Relaxed structures: Ca2GeO4

Hydrostatic pressure was applied to Ca2GeO4. The atoms and the lattice relaxed at each pressure.

Ca2GeO4 (I4/mmm), at 5 GPa, relaxed in PBEsol (Quantum ESPRESSO):
{"group": "I4/mmm", "cell": {"a": 3.695, "c": 11.552}, "sites": [["Ca", "4e", 0, 0, 0.3541], ["Ge", "2a", 0, 0, 0], ["O", "4c", 0, 0.5, 0], ["O", "4e", 0, 0, 0.1632]]}

Ca2GeO4 (I4/mmm), at 10 GPa, relaxed in PBEsol (Quantum ESPRESSO):
{"group": "I4/mmm", "cell": {"a": 3.657, "c": 11.473}, "sites": [["Ca", "4e", 0, 0, 0.3539], ["Ge", "2a", 0, 0, 0], ["O", "4c", 0, 0.5, 0], ["O", "4e", 0, 0, 0.1638]]}

Ca2GeO4 (I4/mmm), at 15 GPa, relaxed in PBEsol (Quantum ESPRESSO):
{"group": "I4/mmm", "cell": {"a": 3.624, "c": 11.4}, "sites": [["Ca", "4e", 0, 0, 0.3537], ["Ge", "2a", 0, 0, 0], ["O", "4c", 0, 0.5, 0], ["O", "4e", 0, 0, 0.1644]]}
